Relaxed structures: Pb2SnHgTe4

In Pb2SnHgTe4, a fraction x of the Sn atoms was replaced by Zn. Every composition used one cell of 16 atoms with 2 of these sites, and the atoms and the lattice relaxed.

Pb4ZnSnHg2Te8 (C2/m), unstable to distortion according to a learned potential, relaxed in PBEsol (VASP):
{"group": "C2/m", "cell": {"a": 15.21, "b": 8.767, "c": 8.798, "beta": 124.9}, "sites": [["Hg", "4f", 0.25, 0.25, 0.5], ["Pb", "2a", 0, 0, 0], ["Pb", "2b", 0, 0.5, 0], ["Pb", "4e", 0.25, 0.25, 0], ["Sn", "2d", 0, 0.5, 0.5], ["Te", "4i", 0.2359, 0, 0.7226], ["Te", "4i", 0.2471, 0.5, 0.7357], ["Te", "8j", 0.0043, 0.2403, 0.2701], ["Zn", "2c", 0, 0, 0.5]]}

Pb2ZnHgTe4 (P2/m), relaxed in PBEsol (VASP):
{"group": "P2/m", "cell": {"a": 7.505, "b": 4.336, "c": 7.546, "beta": 109.63}, "sites": [["Hg", "1e", 0.5, 0.5, 0], ["Pb", "1a", 0, 0, 0], ["Pb", "1f", 0, 0.5, 0.5], ["Te", "2m", 0.276, 0, 0.7479], ["Te", "2n", 0.2791, 0.5, 0.2706], ["Zn", "1g", 0.5, 0, 0.5]]}
